Crystal record: MgY3Al2 (P4/mmm)

MgY3Al2 was modelled from MgY3Ga2 (P4/mmm) by replacing Ga by Al.

Structure relaxed by r2SCAN in our DFT code. Relaxed separately: the hybrid HSE06 (our DFT code), PBEsol (our DFT code) and the machine-learned potential PET-MAD-S 1.6.

Computing times, on virtual CPUs of a shared AMD EPYC server
Method | k-points | One run
r2SCAN (our DFT code) | 10×10×3 | 53 s on 1 CPU
PBEsol (our DFT code) | 10×10×3 | 18 s on 1 CPU
r2SCAN+rVV10 (VASP) | 10×10×3 | not given
HSE06 (our DFT code) | 8×8×3 | 74 s on 2 CPUs
PET-MAD-S 1.6 | n/a | 1.2 s on 1 CPU
One run is the wall time to compute the 6-atom cell from scratch, at fixed geometry with those k-points, plus any analysis of its bands, orbitals and charges, which differs between methods.

HSE06 tends to make a metal's bands too wide and its moments too large, so a GGA is often nearer to measurement. The density of states is a broadened average over interpolated bands, and can be 20% or more from the value at the Fermi level itself.

Property | r2SCAN | HSE06 | PBEsol | PET-MAD-S 1.6
Formation energy (eV/atom) | −0.366 | −0.391 | −0.338 | −0.357
Volume per atom (Å³) | 24.69 | 24.55 | 23.87 | 24.82
Bulk modulus (GPa) | 58 | 58 | 59 | 54
Density of states at E_F (states/eV per atom) | 0.49 | 0.43 | 0.60 | n/a
Shear modulus (GPa) | 37 | 41 | 35 | 34
Debye temperature from elasticity (K) | 350 | 366 | 339 | 339
Highest phonon at Γ (cm⁻¹) | n/a | 235 | 238 | 236

It has no band gap in r2SCAN, and the states at the Fermi level are mainly Y d. It has none in HSE06 either.

At 0 K, PBEsol finds no imaginary vibration at the zone centre.

The crystal is tetragonal (P4/mmm). Its primitive cell in POSCAR format:
MgY3Al2
1.0
3.6508 0 0
0 3.6508 0
0 0 11.1127
Mg Al Y
1 2 3
Direct
0.5 0.5 0.5
0.5 0.5 0.1641
0.5 0.5 0.8359
0 0 0
0 0 0.3217
0 0 0.6783